Computed properties of Na3VSe4 (I-43m)

Na3VSe4 was modelled from Tl3VSe4 (I-43m) by replacing Tl by Na.

We optimised the atoms and lattice with plane-wave r2SCAN in VASP, keeping the symmetry. We then ran G0W0@PBE (VASP) on the result. For comparison we relaxed it with PBEsol (VASP) and the machine-learned potential PET-MAD-S 1.6.

Computing times, on virtual CPUs of a shared Intel Xeon server
Method | k-points | One run
r2SCAN (VASP) | 5×5×5 | not given
r2SCAN (GPAW) | 5×5×5 | 2.6 min on 2 CPUs
PBEsol (VASP) | 5×5×5 | not given
rSCAN (GPAW) | 5×5×5 | 2.3 min on 2 CPUs
PBE0 (VASP) | 3×3×3 | not given
G0W0@PBE (VASP) | 2×2×2 | not given
PET-MAD-S 1.6 | n/a | under 1 s on 1 CPU
One run is the wall time to compute the 8-atom cell from scratch, at fixed geometry with those k-points, plus any analysis of its bands, orbitals and charges, which differs between methods.

The G0W0@PBE gap is rough, as its k-mesh is coarse.

Property | r2SCAN | G0W0@PBE | PBEsol | PET-MAD-S 1.6
Band gap (eV) | 0.88 | 1.84 | 0.54 | n/a
Formation energy (eV/atom) | −1.089 | n/a | −0.865 | −1.101
Volume per atom (Å³) | 24.67 | n/a | 23.85 | 24.59
Bulk modulus (GPa) | n/a | n/a | 24 | 26
Harmonic-mean electron mass (m_e) | 0.850 | n/a | 0.620 | n/a
Harmonic-mean hole mass (m_e) | 0.60 | n/a | 0.49 | n/a
Shear modulus (GPa) | n/a | n/a | 4 | 7
Highest TO phonon at Γ (cm⁻¹) | n/a | n/a | 343 | 357

In r2SCAN the gap is direct; the valence edge is mainly Se p; the conduction edge is mainly V d.

At 0 K, PBEsol finds no imaginary vibration at the zone centre, though PET-MAD-S 1.6 finds it unstable, with imaginary vibration in a supercell of 64 atoms (down to 42i cm⁻¹).

The crystal is cubic (I-43m). Its primitive cell in extended XYZ format, in Å:
8
Lattice="-3.6679 3.6679 3.6679 3.6679 -3.6679 3.6679 3.6679 3.6679 -3.6679" pbc="T T T"
V 0 0 0
Se 2.345 2.345 2.345
Se -1.323 1.323 1.323
Se 1.323 -1.323 1.323
Se 1.323 1.323 -1.323
Na 0 0 3.668
Na 0 3.668 0
Na 3.668 0 0